Relaxed structures from a DFT study of C on Y's site in Y2O3 (Ia-3)

They can include metastable forms and reference structures, such as a clean host or a free molecule. Learned potentials proposed many of the starting structures, and made any amorphous part.

A periodic cell (CO48Y31, atomic moments summing to 0.5 μB), relaxed in r2SCAN:
80
Lattice="0 0 -10.6087 0 10.6087 0 10.6087 0 0" pbc="T T T"
Y 5.331 5.286 -10.6
Y 7.979 7.624 -10.6
O 6.838 3.93 -9.579
O 9.252 9.248 -9.579
O 1.522 6.802 -9.544
O 4.399 9.034 -9.37
O 9.554 1.518 -9.265
O 1.009 3.952 -9.274
O 6.392 6.775 -9.233
O 6.685 1.034 -9.132
O 3.923 4.15 -9.124
O 9.269 6.359 -9.122
O 1.864 1.304 -8.998
O 1.436 9.751 -8.709
Y 5.37 2.648 -8.251
C 1.626 0.323 -8.206
Y 10.598 7.893 -8.244
Y 2.34 5.303 -7.983
Y 7.633 5.327 -7.971
Y 8.346 10.607 -7.979
Y 0.023 2.72 -7.718
Y 5.276 8.027 -7.616
O 1.439 0.585 -6.956
O 9.295 4.267 -6.845
O 3.947 6.296 -6.83
O 6.756 9.576 -6.834
O 6.436 3.828 -6.713
O 1.065 6.742 -6.679
O 9.581 9.096 -6.678
O 4.397 1.642 -6.614
O 9.246 1.38 -6.393
O 1.529 3.819 -6.422
O 6.817 6.684 -6.35
O 4.019 9.065 -6.115
Y 5.319 0.004 -5.391
Y 2.784 2.301 -5.339
Y 8.007 2.977 -5.333
Y 0.052 5.275 -5.303
Y 5.337 5.295 -5.334
Y 2.713 7.596 -5.303
Y 7.959 8.278 -5.312
Y 10.59 10.533 -5.238
O 6.881 1.376 -4.279
O 3.834 3.902 -4.28
O 9.175 6.672 -4.277
O 1.506 9.194 -4.233
O 1.084 1.478 -4.051
O 9.591 3.804 -3.96
O 4.309 6.737 -3.913
O 6.417 9.112 -3.923
O 3.979 1.043 -3.817
O 6.72 4.252 -3.839
O 1.405 6.309 -3.784
O 9.276 9.536 -3.792
Y 5.352 2.631 -2.995
Y 0.052 7.937 -2.97
Y 3.052 5.279 -2.654
Y 8.319 5.307 -2.677
Y 2.382 10.597 -2.696
Y 7.645 10.606 -2.679
Y 0.05 2.666 -2.378
Y 5.356 7.944 -2.346
O 9.307 1.048 -1.522
O 1.421 4.25 -1.495
O 6.711 6.333 -1.49
O 3.986 9.547 -1.547
O 6.434 1.48 -1.413
O 4.289 3.811 -1.389
O 9.565 6.823 -1.391
O 1.102 9.14 -1.29
O 1.536 1.403 -1.193
O 9.168 3.937 -1.082
O 6.86 9.229 -1.056
O 3.835 6.676 -1.036
Y 0.054 0.111 -0.062
Y 0.038 5.36 -0.052
Y 7.97 2.333 -0.033
Y 2.62 2.964 -0.009
Y 2.793 8.297 -0.007
Y 5.383 10.541 -0.014

A periodic cell (CO48Y31, charge +1), relaxed in r2SCAN:
80
Lattice="0 0 -10.6087 0 10.6087 0 10.6087 0 0" pbc="T T T"
Y 5.299 5.292 -10.575
Y 7.941 7.603 -10.58
Y 5.345 10.479 -10.582
O 9.211 9.239 -9.561
O 6.789 3.923 -9.548
O 1.492 6.8 -9.531
O 4.406 8.926 -9.388
O 9.535 1.523 -9.276
O 1.006 3.881 -9.267
O 6.375 6.756 -9.216
O 6.598 1.046 -9.105
O 3.073 1.135 -9.121
O 3.893 4.14 -9.118
O 9.258 6.369 -9.081
O 1.593 10.038 -9.03
C 2.126 0.504 -8.496
Y 10.587 7.913 -8.262
Y 5.306 2.654 -8.184
Y 8.318 0.011 -7.965
Y 2.313 5.304 -7.953
Y 7.596 5.33 -7.944
Y 10.553 2.745 -7.68
Y 5.258 8.012 -7.593
O 1.614 0.967 -7.392
O 9.24 4.278 -6.808
O 3.919 6.287 -6.808
O 6.734 9.585 -6.814
O 6.396 3.833 -6.696
O 1.033 6.767 -6.68
O 9.584 9.123 -6.691
O 4.442 1.69 -6.488
O 9.232 1.384 -6.382
O 1.48 3.86 -6.392
O 6.787 6.691 -6.328
O 3.972 9.08 -6.131
Y 5.282 10.604 -5.352
Y 2.754 2.333 -5.329
Y 7.967 2.984 -5.298
Y 0.014 5.293 -5.29
Y 5.315 5.301 -5.304
Y 2.685 7.597 -5.297
Y 7.937 8.292 -5.309
Y 10.585 10.54 -5.264
O 3.799 3.915 -4.252
O 9.136 6.69 -4.258
O 1.478 9.209 -4.255
O 6.849 1.377 -4.242
O 1.051 1.484 -4.042
O 9.56 3.816 -3.935
O 4.275 6.749 -3.9
O 6.394 9.098 -3.898
O 3.926 1.045 -3.783
O 6.689 4.249 -3.815
O 1.374 6.316 -3.773
O 9.264 9.59 -3.822
Y 5.312 2.627 -2.996
Y 0.016 7.938 -2.978
Y 8.284 5.314 -2.66
Y 2.323 10.605 -2.688
Y 7.592 10.607 -2.671
Y 3.013 5.292 -2.647
Y 10.602 2.669 -2.36
Y 5.313 7.935 -2.328
O 9.224 1.069 -1.537
O 1.375 4.257 -1.474
O 6.673 6.339 -1.471
O 3.942 9.579 -1.519
O 6.315 1.459 -1.359
O 9.54 6.819 -1.37
O 4.239 3.766 -1.35
O 1.041 9.128 -1.326
O 1.489 1.394 -1.093
O 9.122 3.94 -1.052
O 3.798 6.67 -1.034
O 6.808 9.233 -1
Y 10.54 0.048 -0.111
Y 7.903 2.339 -0.015
Y 2.568 3.025 -0.026
Y 10.599 5.355 -0.029
Y 2.741 8.305 -0.015

A periodic cell (CO96Y63, charge +1), relaxed in r2SCAN:
160
Lattice="-10.6087 -10.6087 0 -10.6087 0 -10.6087 0 -10.6087 -10.6087" pbc="T T T"
O -12.013 -11.984 -20.186
O -14.872 -14.434 -19.847
O -17.319 -17.11 -19.719
C -19.255 -20.798 -18.982
Y -13.587 -15.902 -18.566
Y -12.904 -10.603 -18.59
Y -10.68 -7.871 -18.275
Y -15.918 -13.261 -18.243
O -9.131 -9.787 -17.834
O -17.292 -14.892 -17.44
O -14.527 -11.646 -17.435
O -14.824 -17.362 -17.3
O -11.665 -12.11 -17.31
O -16.799 -19.533 -17.115
O -19.75 -17.372 -17.005
O -14.428 -14.524 -16.966
O -12.018 -9.229 -16.989
Y -13.255 -18.229 -15.908
Y -15.908 -15.903 -15.92
Y -18.571 -13.609 -15.932
Y -13.278 -12.924 -15.93
Y -10.62 -10.684 -15.906
Y -7.861 -8.28 -15.926
Y -10.611 -5.31 -15.911
O -17.422 -17.279 -14.883
O -12.109 -14.527 -14.883
O -9.142 -12.009 -14.875
O -14.413 -9.241 -14.893
O -14.39 -19.83 -14.845
O -9.566 -9.136 -14.656
O -16.959 -14.417 -14.559
O -14.863 -12.105 -14.551
O -11.656 -6.803 -14.552
O -11.661 -17.397 -14.544
O -11.979 -11.636 -14.459
O -14.544 -16.943 -14.436
O -19.84 -14.873 -14.437
O -9.243 -14.903 -14.38
O -6.688 -9.549 -14.383
Y -15.903 -18.571 -13.61
Y -10.607 -13.278 -13.608
Y -18.228 -15.914 -13.274
Y -12.937 -15.899 -13.277
Y -13.603 -10.597 -13.29
Y -8.295 -10.622 -13.288
Y -3.015 -10.623 -13.286
Y -12.921 -5.311 -13.269
Y -10.624 -18.543 -12.955
Y -15.912 -13.274 -12.959
Y -10.606 -7.966 -12.955
Y -5.299 -13.279 -12.92
O -11.992 -20.156 -12.131
O -9.239 -16.971 -12.076
O -14.555 -14.861 -12.115
O -6.686 -11.673 -12.118
O -17.268 -11.623 -12.133
O -11.996 -9.557 -12.131
O -9.24 -6.342 -12.123
O -11.679 -14.407 -11.996
O -9.574 -12.108 -11.996
O -14.891 -9.151 -11.986
O -4.268 -9.118 -11.989
O -6.352 -6.784 -12
O -11.659 -3.806 -11.991
O -20.165 -12.089 -11.936
O -12.115 -17.278 -11.674
O -17.426 -14.517 -11.682
O -14.402 -11.996 -11.673
O -9.124 -9.23 -11.7
O -12.092 -6.685 -11.659
O -6.793 -14.57 -11.626
O -3.803 -11.995 -11.63
Y -10.678 -21.173 -10.72
Y -8.076 -18.202 -10.617
Y -10.638 -15.873 -10.629
Y -13.274 -13.623 -10.591
Y -18.473 -12.91 -10.622
Y -7.957 -12.923 -10.621
Y -15.824 -10.762 -10.617
Y -10.62 -10.61 -10.629
Y -5.312 -10.613 -10.622
Y -13.283 -8.292 -10.62
Y -2.684 -8.276 -10.631
Y -7.958 -7.612 -10.63
Y -15.915 -5.344 -10.6
Y -10.6 -5.291 -10.631
Y -5.315 -5.289 -10.601
Y -13.264 -3.001 -10.614
O -9.112 -14.538 -9.57
O -12.12 -11.981 -9.576
O -6.806 -9.231 -9.585
O -3.827 -6.681 -9.576
O -14.41 -6.683 -9.545
O -9.119 -3.815 -9.545
O -16.821 -12.254 -9.389
O -9.627 -17.356 -9.255
O -11.688 -9.108 -9.251
O -1.039 -9.103 -9.27
O -9.572 -6.77 -9.254
O -14.857 -14.446 -9.224
O -6.353 -12.103 -9.243
O -11.99 -14.865 -9.114
O -9.24 -11.649 -9.135
O -14.644 -9.558 -9.116
O -3.919 -9.565 -9.126
O -6.697 -6.348 -9.133
O -11.967 -4.241 -9.102
O -18.43 -9.467 -9.034
O -9.118 -0.694 -8.893
Y -10.611 -13.255 -8.306
Y -5.314 -7.955 -8.313
Y -10.628 -2.688 -8.267
Y -15.881 -7.938 -8.163
Y -8.308 -15.925 -7.969
Y -12.93 -10.61 -7.957
Y -7.62 -10.608 -7.975
Y -8.301 -5.297 -7.957
Y -3.033 -5.279 -7.954
Y -10.615 -7.951 -7.632
Y -5.365 -2.593 -7.589
O -14.508 -11.641 -6.804
O -9.237 -9.565 -6.817
O -11.974 -6.344 -6.803
O -1.391 -6.338 -6.813
O -6.697 -4.309 -6.793
O -9.563 -14.451 -6.696
O -11.645 -12.095 -6.694
O -6.35 -9.123 -6.701
O -4.259 -6.813 -6.688
O -9.586 -3.816 -6.679
O -6.801 -11.997 -6.364
O -12.102 -9.227 -6.364
O -9.114 -6.683 -6.364
O -3.824 -3.926 -6.333
O -6.649 -1.524 -6.124
Y -13.272 -12.919 -5.31
Y -10.614 -10.608 -5.317
Y -5.31 -10.612 -5.332
Y -7.957 -8.3 -5.326
Y -2.656 -7.62 -5.311
Y -10.603 -5.309 -5.305
Y -5.306 -5.31 -5.307
Y -7.927 -3.012 -5.293
Y -5.335 -0.008 -5.345
O -9.111 -11.995 -4.26
O -1.479 -3.932 -4.263
O -6.8 -6.704 -4.249
O -9.567 -9.11 -3.943
O -6.341 -3.864 -3.89
O -4.23 -1.508 -3.903
O -11.97 -11.652 -3.804
O -6.683 -9.58 -3.839
O -3.923 -6.376 -3.808
Y -10.606 -13.262 -2.997
Y -5.319 -7.978 -3
Y -8.295 -10.606 -2.682
Y -7.604 -5.321 -2.647
O -3.926 -4.291 -1.475
O -6.383 -6.867 -1.344
O -9.119 -9.225 -1.079

A periodic cell (CO96Y63, charge -1), relaxed in r2SCAN:
160
Lattice="-10.6087 -10.6087 0 -10.6087 0 -10.6087 0 -10.6087 -10.6087" pbc="T T T"
O -12.032 -11.956 -20.152
O -14.863 -14.403 -19.845
O -17.303 -16.916 -19.723
C -9.279 -10.208 -18.958
Y -13.625 -15.932 -18.578
Y -12.958 -10.599 -18.574
Y -10.638 -7.942 -18.32
Y -15.933 -13.265 -18.231
O -9.257 -9.937 -17.677
O -17.311 -14.867 -17.409
O -14.562 -11.651 -17.415
O -14.839 -17.371 -17.316
O -11.712 -12.126 -17.283
O -16.822 -19.538 -17.154
O -19.736 -17.393 -17.011
O -14.446 -14.532 -16.967
O -12.045 -9.246 -16.979
Y -13.279 -18.221 -15.933
Y -15.925 -15.934 -15.946
Y -10.614 -15.926 -15.901
Y -18.569 -13.609 -15.909
Y -13.309 -12.936 -15.909
Y -10.664 -10.69 -15.871
Y -7.866 -8.307 -15.94
Y -10.602 -5.326 -15.919
O -17.44 -17.298 -14.878
O -12.123 -14.54 -14.877
O -9.154 -12.014 -14.865
O -14.415 -9.239 -14.905
O -14.382 -19.823 -14.835
O -9.573 -9.146 -14.638
O -11.647 -6.806 -14.551
O -11.682 -17.402 -14.544
O -16.956 -14.429 -14.542
O -14.894 -12.101 -14.545
O -14.561 -16.947 -14.435
O -19.841 -14.872 -14.418
O -9.249 -14.89 -14.401
O -12.003 -11.673 -14.426
O -6.684 -9.562 -14.399
Y -15.915 -18.575 -13.615
Y -10.616 -13.29 -13.6
Y -18.218 -15.911 -13.266
Y -12.951 -15.907 -13.268
Y -13.618 -10.607 -13.256
Y -8.295 -10.627 -13.296
Y -2.995 -10.61 -13.263
Y -12.91 -5.301 -13.267
Y -10.621 -18.535 -12.934
Y -5.293 -13.26 -12.934
Y -15.917 -13.249 -12.918
Y -10.597 -7.966 -12.949
O -11.989 -20.149 -12.081
O -9.253 -16.937 -12.123
O -14.565 -14.876 -12.097
O -17.294 -11.653 -12.131
O -6.69 -11.661 -12.12
O -11.962 -9.569 -12.134
O -9.233 -6.342 -12.113
O -11.684 -14.415 -11.993
O -9.566 -12.115 -11.997
O -14.819 -9.116 -12.016
O -4.298 -9.126 -11.995
O -6.346 -6.786 -11.99
O -11.648 -3.801 -11.979
O -20.185 -12.045 -11.877
O -12.133 -17.275 -11.665
O -17.447 -14.523 -11.656
O -14.389 -12.003 -11.694
O -9.103 -9.231 -11.703
O -12.074 -6.681 -11.669
O -6.791 -14.529 -11.649
O -3.811 -11.977 -11.623
Y -10.611 -21.065 -10.583
Y -7.946 -18.232 -10.601
Y -10.619 -15.897 -10.631
Y -13.282 -13.603 -10.598
Y -18.483 -12.904 -10.586
Y -7.955 -12.922 -10.621
Y -10.602 -10.613 -10.629
Y -5.331 -10.611 -10.619
Y -13.257 -8.303 -10.616
Y -2.727 -8.266 -10.637
Y -7.961 -7.606 -10.624
Y -15.912 -5.31 -10.613
Y -10.604 -5.29 -10.62
Y -5.323 -5.274 -10.582
Y -13.255 -2.974 -10.609
Y -15.919 -10.628 -10.547
O -17.198 -9.071 -9.833
O -9.118 -14.526 -9.574
O -12.085 -11.992 -9.574
O -6.831 -9.228 -9.573
O -14.409 -6.68 -9.593
O -3.855 -6.678 -9.565
O -9.138 -3.833 -9.531
O -16.815 -12.295 -9.38
O -9.604 -17.364 -9.253
O -11.612 -9.112 -9.251
O -14.837 -14.455 -9.211
O -6.36 -12.103 -9.236
O -1.215 -9.04 -9.242
O -9.57 -6.769 -9.244
O -11.98 -14.87 -9.111
O -9.23 -11.649 -9.127
O -14.476 -9.576 -9.114
O -3.985 -9.575 -9.114
O -6.71 -6.347 -9.123
O -11.991 -4.258 -9.115
O -9.2 -0.863 -8.692
Y -10.605 -13.264 -8.306
Y -15.955 -8.021 -8.33
Y -5.33 -7.951 -8.301
Y -10.666 -2.707 -8.239
Y -8.311 -15.921 -7.976
Y -12.887 -10.609 -7.96
Y -7.623 -10.609 -7.961
Y -3.01 -5.292 -7.955
Y -8.31 -5.293 -7.949
Y -10.604 -7.952 -7.618
Y -5.348 -2.591 -7.589
O -14.478 -11.643 -6.806
O -9.229 -9.567 -6.799
O -1.367 -6.363 -6.821
O -11.977 -6.34 -6.815
O -6.695 -4.308 -6.801
O -9.568 -14.448 -6.68
O -11.614 -12.106 -6.673
O -6.358 -9.117 -6.686
O -4.256 -6.814 -6.687
O -9.598 -3.832 -6.669
O -6.818 -11.989 -6.351
O -9.115 -6.686 -6.351
O -12.084 -9.223 -6.349
O -3.798 -3.933 -6.328
O -6.59 -1.548 -6.075
Y -15.919 -10.595 -5.369
Y -13.255 -12.916 -5.303
Y -10.601 -10.604 -5.295
Y -5.323 -10.606 -5.305
Y -7.954 -8.297 -5.301
Y -2.645 -7.624 -5.32
Y -5.3 -5.303 -5.307
Y -7.932 -3.002 -5.3
O -6.791 -6.692 -4.269
O -1.46 -3.928 -4.254
O -9.102 -11.987 -4.222
O -9.569 -9.099 -3.934
O -6.336 -3.851 -3.901
O -4.205 -1.492 -3.9
O -11.959 -11.647 -3.791
O -6.684 -9.562 -3.808
O -3.906 -6.36 -3.815
Y -10.594 -13.241 -2.962
Y -5.297 -7.959 -2.985
Y -7.605 -5.31 -2.65
Y -8.298 -10.589 -2.626
O -3.905 -4.248 -1.494
O -6.342 -6.768 -1.402
O -9.141 -9.188 -1.084

A periodic cell (CO96Y63, charge -3), relaxed in r2SCAN:
160
Lattice="-10.6087 -10.6087 0 -10.6087 0 -10.6087 0 -10.6087 -10.6087" pbc="T T T"
Y -21.176 -21.029 -21.016
O -12.059 -11.933 -20.178
O -14.855 -14.381 -19.837
O -17.277 -16.892 -19.718
Y -13.594 -15.883 -18.562
Y -12.914 -10.609 -18.566
C -9.853 -10.617 -18.561
Y -10.568 -8.096 -18.325
Y -15.939 -13.255 -18.219
O -9.103 -9.739 -17.606
O -17.331 -14.865 -17.404
O -14.607 -11.626 -17.409
O -14.812 -17.351 -17.319
O -11.91 -12.31 -17.245
O -16.721 -19.514 -17.13
O -19.717 -17.362 -16.994
O -12.06 -9.284 -16.954
O -14.495 -14.542 -16.949
Y -10.565 -10.798 -16.115
Y -15.961 -15.966 -15.951
Y -7.919 -8.401 -16.031
Y -13.281 -18.218 -15.925
Y -10.617 -15.901 -15.904
Y -18.575 -13.613 -15.899
Y -13.37 -12.966 -15.853
Y -10.594 -5.351 -15.934
O -17.47 -17.326 -14.88
O -12.137 -14.565 -14.855
O -9.133 -12.055 -14.884
O -14.426 -9.235 -14.9
O -14.373 -19.83 -14.831
O -9.583 -9.185 -14.632
O -11.679 -17.402 -14.539
O -16.952 -14.43 -14.534
O -14.952 -12.065 -14.508
O -11.637 -6.807 -14.545
O -14.574 -16.959 -14.432
O -19.839 -14.868 -14.416
O -9.241 -14.896 -14.401
O -12.001 -11.691 -14.437
O -6.693 -9.604 -14.426
Y -15.955 -18.594 -13.643
Y -10.635 -13.275 -13.617
Y -18.222 -15.912 -13.261
Y -12.963 -15.912 -13.261
Y -13.589 -10.611 -13.276
Y -8.324 -10.635 -13.333
Y -12.889 -5.304 -13.261
Y -2.981 -10.606 -13.247
Y -10.576 -7.983 -12.971
Y -10.636 -18.551 -12.905
Y -5.282 -13.255 -12.927
Y -15.955 -13.231 -12.88
O -12.002 -20.135 -12.086
O -9.241 -16.93 -12.122
O -14.574 -14.867 -12.091
O -6.702 -11.67 -12.123
O -17.302 -11.612 -12.096
O -11.953 -9.565 -12.12
O -9.23 -6.349 -12.106
O -11.679 -14.423 -11.984
O -9.579 -12.12 -12.001
O -4.344 -9.152 -12.015
O -14.799 -9.104 -12.014
O -6.343 -6.787 -11.988
O -11.637 -3.802 -11.978
O -20.192 -12.032 -11.892
O -12.137 -17.26 -11.668
O -14.373 -11.995 -11.692
O -9.096 -9.241 -11.697
O -12.06 -6.679 -11.664
O -17.47 -14.499 -11.642
O -6.782 -14.527 -11.645
O -3.817 -11.982 -11.622
Y -2.761 -8.251 -10.67
Y -7.902 -18.197 -10.62
Y -10.617 -15.925 -10.618
Y -13.281 -13.608 -10.597
Y -7.962 -12.926 -10.631
Y -10.599 -10.615 -10.634
Y -5.335 -10.619 -10.616
Y -13.235 -8.293 -10.616
Y -7.967 -7.604 -10.624
Y -15.883 -5.291 -10.603
Y -10.594 -5.256 -10.589
Y -5.352 -5.25 -10.571
Y -13.217 -2.962 -10.585
Y -18.528 -12.815 -10.492
Y -15.9 -10.613 -10.544
O -17.174 -9.042 -9.833
O -9.121 -14.54 -9.576
O -12.083 -11.995 -9.57
O -6.841 -9.233 -9.568
O -14.379 -6.654 -9.583
O -3.886 -6.675 -9.574
O -9.107 -3.854 -9.527
O -16.721 -12.311 -9.393
O -9.561 -17.419 -9.258
O -1.299 -8.905 -9.28
O -14.812 -14.474 -9.203
O -6.38 -12.11 -9.233
O -11.596 -9.115 -9.242
O -9.571 -6.774 -9.231
O -11.969 -14.882 -9.109
O -9.234 -11.653 -9.127
O -14.455 -9.562 -9.106
O -3.998 -9.591 -9.114
O -6.722 -6.351 -9.118
O -11.964 -4.218 -9.104
O -9.101 -0.862 -8.922
Y -10.602 -13.274 -8.307
Y -15.926 -8.004 -8.323
Y -5.33 -7.961 -8.304
Y -10.565 -2.511 -8.195
Y -8.318 -15.942 -7.968
Y -12.875 -10.608 -7.957
Y -7.631 -10.608 -7.957
Y -2.985 -5.334 -7.96
Y -8.318 -5.276 -7.946
Y -10.602 -7.942 -7.606
Y -5.317 -2.604 -7.591
O -14.455 -11.654 -6.808
O -9.235 -9.564 -6.787
O -1.355 -6.391 -6.81
O -11.969 -6.335 -6.805
O -6.669 -4.325 -6.804
O -9.571 -14.443 -6.683
O -11.597 -12.102 -6.672
O -6.38 -9.106 -6.681
O -4.246 -6.836 -6.686
O -9.562 -3.799 -6.656
O -6.842 -11.984 -6.347
O -12.083 -9.222 -6.344
O -9.121 -6.677 -6.337
O -3.77 -3.954 -6.331
O -6.566 -1.565 -6.082
Y -15.901 -10.604 -5.37
Y -13.236 -12.924 -5.298
Y -10.599 -10.602 -5.28
Y -5.336 -10.598 -5.297
Y -7.962 -8.291 -5.283
Y -2.609 -7.647 -5.328
Y -5.274 -5.318 -5.311
Y -7.902 -3.02 -5.294
O -6.782 -6.69 -4.268
O -9.096 -11.976 -4.218
O -1.452 -3.929 -4.25
O -9.579 -9.097 -3.913
O -6.309 -3.865 -3.897
O -4.191 -1.504 -3.9
O -11.953 -11.652 -3.794
O -6.702 -9.546 -3.791
O -3.892 -6.364 -3.815
Y -5.282 -7.962 -2.987
Y -10.577 -13.234 -2.943
Y -7.596 -5.304 -2.652
Y -8.324 -10.582 -2.58
O -3.892 -4.245 -1.49
O -6.309 -6.743 -1.408
O -9.134 -9.162 -1.029

A periodic cell (CO96Y63, charge -2, atomic moments summing to 0.6 μB), relaxed in r2SCAN:
160
Lattice="-10.6087 -10.6087 0 -10.6087 0 -10.6087 0 -10.6087 -10.6087" pbc="T T T"
O -12.066 -11.94 -20.153
O -14.862 -14.393 -19.841
O -17.293 -16.904 -19.714
C -9.476 -10.225 -18.9
Y -13.612 -15.911 -18.573
Y -12.943 -10.571 -18.58
Y -10.596 -8.039 -18.341
Y -15.93 -13.256 -18.223
O -9.182 -9.914 -17.563
O -17.314 -14.857 -17.406
O -14.562 -11.634 -17.414
O -14.825 -17.351 -17.317
O -11.723 -12.135 -17.272
O -16.757 -19.526 -17.143
O -19.722 -17.39 -17.012
O -14.451 -14.523 -16.961
O -12.061 -9.248 -16.963
Y -7.883 -8.363 -15.996
Y -13.279 -18.213 -15.929
Y -15.938 -15.939 -15.948
Y -10.614 -15.914 -15.9
Y -18.573 -13.606 -15.904
Y -13.308 -12.922 -15.907
Y -10.636 -10.681 -15.906
Y -10.593 -5.344 -15.928
O -17.454 -17.308 -14.89
O -12.124 -14.533 -14.878
O -9.146 -12.019 -14.858
O -14.419 -9.231 -14.901
O -14.371 -19.821 -14.828
O -9.574 -9.149 -14.617
O -11.684 -17.393 -14.543
O -16.955 -14.424 -14.538
O -14.904 -12.089 -14.538
O -11.644 -6.804 -14.542
O -14.569 -16.946 -14.434
O -19.837 -14.865 -14.414
O -9.247 -14.886 -14.399
O -12.001 -11.669 -14.423
O -6.688 -9.58 -14.415
Y -15.938 -18.578 -13.633
Y -10.62 -13.28 -13.602
Y -18.217 -15.907 -13.265
Y -12.96 -15.894 -13.272
Y -13.607 -10.601 -13.26
Y -8.298 -10.625 -13.298
Y -12.902 -5.296 -13.265
Y -2.984 -10.605 -13.248
Y -10.634 -18.538 -12.92
Y -5.289 -13.256 -12.932
Y -15.937 -13.233 -12.903
Y -10.588 -7.962 -12.947
O -12.001 -20.132 -12.073
O -9.254 -16.93 -12.119
O -14.576 -14.864 -12.094
O -6.695 -11.666 -12.118
O -17.298 -11.626 -12.108
O -11.955 -9.563 -12.126
O -9.23 -6.337 -12.107
O -11.686 -14.408 -11.991
O -9.569 -12.112 -11.991
O -14.801 -9.102 -12.015
O -4.335 -9.14 -12.012
O -6.345 -6.779 -11.99
O -11.646 -3.795 -11.976
O -20.189 -12.025 -11.865
O -12.145 -17.252 -11.677
O -14.381 -11.995 -11.697
O -9.099 -9.228 -11.693
O -12.067 -6.673 -11.665
O -17.466 -14.499 -11.646
O -6.789 -14.525 -11.645
O -3.819 -11.976 -11.621
Y -2.765 -8.234 -10.668
Y -7.944 -18.229 -10.593
Y -10.624 -15.904 -10.623
Y -13.283 -13.599 -10.595
Y -7.958 -12.921 -10.618
Y -10.598 -10.61 -10.625
Y -5.336 -10.61 -10.616
Y -13.243 -8.293 -10.614
Y -7.962 -7.597 -10.621
Y -15.907 -5.304 -10.609
Y -10.598 -5.274 -10.61
Y -5.344 -5.248 -10.573
Y -13.248 -2.963 -10.602
Y -10.597 -21.025 -10.469
Y -18.502 -12.846 -10.525
Y -15.9 -10.618 -10.544
O -17.162 -9.046 -9.85
O -9.122 -14.524 -9.573
O -12.084 -11.988 -9.57
O -6.843 -9.225 -9.567
O -14.394 -6.666 -9.591
O -3.883 -6.662 -9.566
O -9.128 -3.839 -9.529
O -16.755 -12.298 -9.383
O -9.593 -17.363 -9.253
O -1.304 -8.929 -9.271
O -14.825 -14.459 -9.204
O -6.367 -12.103 -9.23
O -11.601 -9.108 -9.244
O -9.573 -6.766 -9.238
O -11.978 -14.866 -9.109
O -9.231 -11.646 -9.121
O -14.454 -9.566 -9.109
O -4.011 -9.572 -9.116
O -6.721 -6.341 -9.12
O -11.982 -4.239 -9.116
O -9.171 -0.912 -8.728
Y -10.604 -13.265 -8.303
Y -15.936 -8.011 -8.331
Y -5.336 -7.947 -8.301
Y -10.64 -2.65 -8.242
Y -8.317 -15.927 -7.971
Y -12.876 -10.605 -7.954
Y -7.625 -10.605 -7.956
Y -2.995 -5.309 -7.954
Y -8.316 -5.282 -7.945
Y -10.601 -7.946 -7.61
Y -5.329 -2.593 -7.582
O -14.457 -11.647 -6.801
O -9.229 -9.564 -6.79
O -1.361 -6.369 -6.811
O -11.971 -6.334 -6.814
O -6.687 -4.31 -6.801
O -9.568 -14.445 -6.678
O -11.602 -12.101 -6.666
O -6.366 -9.11 -6.68
O -4.257 -6.816 -6.685
O -9.591 -3.82 -6.665
O -6.82 -11.982 -6.345
O -12.081 -9.217 -6.343
O -9.115 -6.681 -6.343
O -3.782 -3.94 -6.323
O -6.56 -1.561 -6.059
Y -15.898 -10.596 -5.365
Y -13.24 -12.921 -5.294
Y -10.598 -10.6 -5.284
Y -5.322 -10.596 -5.3
Y -7.957 -8.294 -5.288
Y -2.631 -7.62 -5.325
Y -5.292 -5.302 -5.305
Y -7.926 -2.996 -5.299
O -6.788 -6.689 -4.266
O -9.098 -11.979 -4.213
O -1.45 -3.928 -4.248
O -9.576 -9.092 -3.924
O -6.332 -3.852 -3.897
O -4.19 -1.498 -3.895
O -11.952 -11.646 -3.786
O -6.689 -9.554 -3.798
O -3.902 -6.353 -3.811
Y -5.291 -7.954 -2.981
Y -10.582 -13.231 -2.944
Y -8.314 -10.58 -2.597
Y -7.605 -5.308 -2.646
O -3.903 -4.244 -1.493
O -6.335 -6.757 -1.401
O -9.146 -9.171 -1.068
